Hf2Co3Ni4 (C2/m)

The starting structure is a calculated one, made by putting other elements into a structure from the Materials Project or the Crystallography Open Database and relaxing it with the learned potential PET-OMat.

VASP relaxed the cell in r2SCAN, with PBE PAW potentials (Co, Ni, Hf_pv), a 450 eV cutoff, Gaussian smearing of 0.1 eV. That geometry also served for PBEsol+SOC (VASP). A copy was also relaxed with PBEsol (VASP).

Computing times, on virtual CPUs of a shared Intel Xeon server
Method | k-points | One run
r2SCAN (VASP) | 9×9×6 | not given
PBEsol (VASP) | 9×9×6 | not given
PBEsol+SOC (VASP) | 9×9×6 | not given
OFR2 (VASP) | 9×9×6 | not given
PBEsol+DMFT (w2dynamics) | 8×8×6 | 13 min on 16 CPUs
One run is the wall time to compute the 9-atom cell from scratch, at fixed geometry with those k-points, plus any analysis of its bands, orbitals and charges, which differs between methods. DMFT's k-points and times are for primitive cells, which can have fewer atoms, and one run covers its bands and all the iterations of its loop.

r2SCAN tends to overstate a metal's moments. The density of states is a broadened average over interpolated bands, and can be 20% or more from the value at the Fermi level itself. The spins were started parallel, and another order may lie lower. The k-mesh alone can make changes of about 3% in the density of states, so its trend here is hardly resolved.

Method | Formation energy (eV/atom) | Spin moment per atom (μB) | Volume per atom (Å³) | Density of states at E_F (states/eV per atom)
r2SCAN | −0.377 | 0.49 | 12.54 | 0.72
PBEsol | −0.424 | 0.30 | 12.19 | 0.92
PBEsol+SOC | n/a | 0.33 | n/a | 0.95

It has no band gap in r2SCAN, and the states at the Fermi level are mainly Ni d and Co d. Dynamical mean-field theory (PBEsol+DMFT in w2dynamics; U = 7.3 eV and J = 0.88 eV on Co d; U = 8.5 eV and J = 0.93 eV on Ni d) describes the paramagnet at 600 K. Such results depend on U and J. The paramagnet is a Fermi liquid. It has a mass enhancement of 1.7 and no large unscreened d moment.

At 0 K, the machine-learned potential SevenNet-l3i5 finds no imaginary vibration in a supercell of 72 atoms.

data_Hf2Co3Ni4
_symmetry_space_group_name_H-M 'C2/m'
_symmetry_Int_Tables_number 12
_cell_length_a 4.597
_cell_length_b 8.088
_cell_length_c 6.315
_cell_angle_alpha 90
_cell_angle_beta 106.04
_cell_angle_gamma 90
loop_
_atom_site_label
_atom_site_fract_x
_atom_site_fract_y
_atom_site_fract_z
Co1 0 0 0
Co2 0.25 0.25 0
Ni1 0.13 0.1658 0.3469
Hf1 0.6066 0 0.2713